Relaxed structures: Au4GaPb

Hydrostatic pressure was applied to Au4GaPb. The atoms and the lattice relaxed at each pressure.

Au4GaPb (R3), at 3 GPa, relaxed in PBEsol (VASP):
{"group": "R3", "cell": {"a": 5.407, "c": 13.438}, "sites": [["Au", "3a", 0, 0, 0.6713], ["Au", "9b", 0.0041, 0.5909, 0.17], ["Ga", "3a", 0, 0, 0.2884], ["Pb", "3a", 0, 0, 0.0302]]}

Au4GaPb (R3), at 6 GPa, relaxed in PBEsol (VASP):
{"group": "R3", "cell": {"a": 5.358, "c": 13.337}, "sites": [["Au", "3a", 0, 0, 0.3295], ["Au", "9b", 0.0739, 0.7364, 0.164], ["Ga", "3a", 0, 0, 0.7064], ["Pb", "3a", 0, 0, 0.9721]]}

Au4GaPb (R3), at 12 GPa, relaxed in PBEsol (VASP):
{"group": "R3", "cell": {"a": 5.253, "c": 13.23}, "sites": [["Au", "3a", 0, 0, 0.6696], ["Au", "9b", 0.0054, 0.6159, 0.1683], ["Ga", "3a", 0, 0, 0.305], ["Pb", "3a", 0, 0, 0.0205]]}
